Relaxed structures: NiAs

Biaxial strain was applied to NiAs in the (0001) plane. Positive strain is tensile. The atoms and the rest of the lattice relaxed, so that the only stress is the imposed one.

NiAs (P63/mmc), relaxed in revPBE (SIESTA):
{"group": "P6_3/mmc", "cell": {"a": 3.689, "c": 5.112}, "sites": [["As", "2c", "1/3", "2/3", 0.25], ["Ni", "2a", 0, 0, 0]]}

NiAs (P63/mmc), -2% biaxial strain in the (0001) plane, relaxed in PBEsol (our DFT code):
{"group": "P6_3/mmc", "cell": {"a": 3.528, "c": 5.041}, "sites": [["As", "2c", "1/3", "2/3", 0.25], ["Ni", "2a", 0, 0, 0]]}

NiAs (P63/mmc), -2% biaxial strain in the (0001) plane, relaxed in LDA (GPAW):
{"group": "P6_3/mmc", "cell": {"a": 3.501, "c": 4.992}, "sites": [["As", "2c", "1/3", "2/3", 0.25], ["Ni", "2a", 0, 0, 0]]}

NiAs (P63/mmc), -2% biaxial strain in the (0001) plane, relaxed in r2SCAN (our DFT code):
{"group": "P6_3/mmc", "cell": {"a": 3.531, "c": 5.104}, "sites": [["As", "2c", "1/3", "2/3", 0.25], ["Ni", "2a", 0, 0, 0]]}

NiAs (P63/mmc), -2% biaxial strain in the (0001) plane, relaxed in revPBE (SIESTA):
{"group": "P6_3/mmc", "cell": {"a": 3.615, "c": 5.223}, "sites": [["As", "2c", "1/3", "2/3", 0.25], ["Ni", "2a", 0, 0, 0]]}

NiAs (P63/mmc), -1% biaxial strain in the (0001) plane, relaxed in PBEsol (our DFT code):
{"group": "P6_3/mmc", "cell": {"a": 3.564, "c": 4.988}, "sites": [["As", "2c", "1/3", "2/3", 0.25], ["Ni", "2a", 0, 0, 0]]}

NiAs (P63/mmc), -1% biaxial strain in the (0001) plane, relaxed in LDA (GPAW):
{"group": "P6_3/mmc", "cell": {"a": 3.537, "c": 4.94}, "sites": [["As", "2c", "1/3", "2/3", 0.25], ["Ni", "2a", 0, 0, 0]]}

NiAs (P63/mmc), -1% biaxial strain in the (0001) plane, relaxed in r2SCAN (our DFT code):
{"group": "P6_3/mmc", "cell": {"a": 3.567, "c": 5.052}, "sites": [["As", "2c", "1/3", "2/3", 0.25], ["Ni", "2a", 0, 0, 0]]}

NiAs (P63/mmc), -1% biaxial strain in the (0001) plane, relaxed in revPBE (SIESTA):
{"group": "P6_3/mmc", "cell": {"a": 3.652, "c": 5.17}, "sites": [["As", "2c", "1/3", "2/3", 0.25], ["Ni", "2a", 0, 0, 0]]}

NiAs (P63/mmc), +1% biaxial strain in the (0001) plane, relaxed in PBEsol (our DFT code):
{"group": "P6_3/mmc", "cell": {"a": 3.636, "c": 4.895}, "sites": [["As", "2c", "1/3", "2/3", 0.25], ["Ni", "2a", 0, 0, 0]]}

NiAs (P63/mmc), +1% biaxial strain in the (0001) plane, relaxed in LDA (GPAW):
{"group": "P6_3/mmc", "cell": {"a": 3.608, "c": 4.847}, "sites": [["As", "2c", "1/3", "2/3", 0.25], ["Ni", "2a", 0, 0, 0]]}

NiAs (P63/mmc), +1% biaxial strain in the (0001) plane, relaxed in r2SCAN (our DFT code):
{"group": "P6_3/mmc", "cell": {"a": 3.639, "c": 4.967}, "sites": [["As", "2c", "1/3", "2/3", 0.25], ["Ni", "2a", 0, 0, 0]]}

NiAs (P63/mmc), +1% biaxial strain in the (0001) plane, relaxed in revPBE (SIESTA):
{"group": "P6_3/mmc", "cell": {"a": 3.726, "c": 5.067}, "sites": [["As", "2c", "1/3", "2/3", 0.25], ["Ni", "2a", 0, 0, 0]]}

NiAs (P63/mmc), +2% biaxial strain in the (0001) plane, relaxed in PBEsol (our DFT code):
{"group": "P6_3/mmc", "cell": {"a": 3.672, "c": 4.854}, "sites": [["As", "2c", "1/3", "2/3", 0.25], ["Ni", "2a", 0, 0, 0]]}

NiAs (P63/mmc), +2% biaxial strain in the (0001) plane, relaxed in LDA (GPAW):
{"group": "P6_3/mmc", "cell": {"a": 3.644, "c": 4.806}, "sites": [["As", "2c", "1/3", "2/3", 0.25], ["Ni", "2a", 0, 0, 0]]}

NiAs (P63/mmc), +2% biaxial strain in the (0001) plane, relaxed in r2SCAN (our DFT code):
{"group": "P6_3/mmc", "cell": {"a": 3.675, "c": 4.926}, "sites": [["As", "2c", "1/3", "2/3", 0.25], ["Ni", "2a", 0, 0, 0]]}

NiAs (P63/mmc), +2% biaxial strain in the (0001) plane, relaxed in revPBE (SIESTA):
{"group": "P6_3/mmc", "cell": {"a": 3.763, "c": 5.023}, "sites": [["As", "2c", "1/3", "2/3", 0.25], ["Ni", "2a", 0, 0, 0]]}

NiAs (P63/mmc), +2% biaxial strain in the (0001) plane, other dimensions held, relaxed in PBEsol (our DFT code):
{"group": "P6_3/mmc", "cell": {"a": 3.672, "c": 4.94}, "sites": [["As", "2c", "1/3", "2/3", 0.25], ["Ni", "2a", 0, 0, 0]]}

NiAs (P63/mmc), +2% biaxial strain in the (0001) plane, other dimensions held, relaxed in LDA (GPAW):
{"group": "P6_3/mmc", "cell": {"a": 3.644, "c": 4.892}, "sites": [["As", "2c", "1/3", "2/3", 0.25], ["Ni", "2a", 0, 0, 0]]}

NiAs (P63/mmc), +2% biaxial strain in the (0001) plane, other dimensions held, relaxed in r2SCAN (our DFT code):
{"group": "P6_3/mmc", "cell": {"a": 3.675, "c": 5.007}, "sites": [["As", "2c", "1/3", "2/3", 0.25], ["Ni", "2a", 0, 0, 0]]}

NiAs (P63/mmc), +2% biaxial strain in the (0001) plane, other dimensions held, relaxed in revPBE (SIESTA):
{"group": "P6_3/mmc", "cell": {"a": 3.763, "c": 5.113}, "sites": [["As", "2c", "1/3", "2/3", 0.25], ["Ni", "2a", 0, 0, 0]]}
